ZrScAgHg5 (Amm2)

ZrScAgHg5 was modelled from ThHg3 (P63/mmc) by replacing Th by Sc, then replacing 50% of the Sc by Zr in an ordered pattern, then replacing 16.7% of the Hg by Ag in an ordered pattern.

How was it computed?
r2SCAN: meta-GGA DFT (our DFT code), gave the structure
PBEsol: plane-wave DFT (our DFT code), relaxed for itself
MACE-MPA-0: machine-learned potential, relaxed for itself

Computing times, on virtual CPUs of a shared Intel Xeon (Granite Rapids) server
Method | k-points | One run
r2SCAN (our DFT code) | 7×7×8 | 4.4 min on 2 CPUs
r2SCAN (VASP) | 7×7×8 | not given
PBEsol (our DFT code) | 7×7×8 | 2.7 min on 2 CPUs
MACE-MPA-0 | n/a | under 1 s on 1 CPU
One run is the wall time to compute the 8-atom cell from scratch, at fixed geometry with those k-points, plus any analysis of its bands, orbitals and charges, which differs between methods.

The density of states is a broadened average over interpolated bands, and can be 20% or more from the value at the Fermi level itself.

What does the calculation predict?
Property | r2SCAN | PBEsol | MACE-MPA-0
Formation energy (eV/atom) | −0.190 | −0.268 | −0.140
Volume per atom (Å³) | 20.81 | 20.13 | 21.58
Bulk modulus (GPa) | n/a | n/a | 70
Density of states within 0.4 eV of E_F (states/eV per atom) | 0.56 | 0.58 | n/a

It has no band gap in r2SCAN.

What is known of its stability?
At 0 K, MACE-MPA-0 finds no imaginary vibration in a supercell of 64 atoms. Its r2SCAN energy of mixing from ZrScHg6 and ZrScAg6 in the P-6m2 structure is −17 meV/atom.

Where are the atoms?
The crystal is orthorhombic (Amm2). Its primitive cell in POSCAR format:
ZrScAgHg5
1.0
6.493 0 0
-3.2465 5.3658 0
0 0 4.7783
Ag Hg Zr Sc
1 5 1 1
Direct
0.8343 0.6685 0.25
0.1479 0.8174 0.75
0.6695 0.8174 0.75
0.3425 0.1798 0.25
0.8373 0.1798 0.25
0.1687 0.3374 0.75
0.3412 0.6823 0.25
0.6587 0.3173 0.75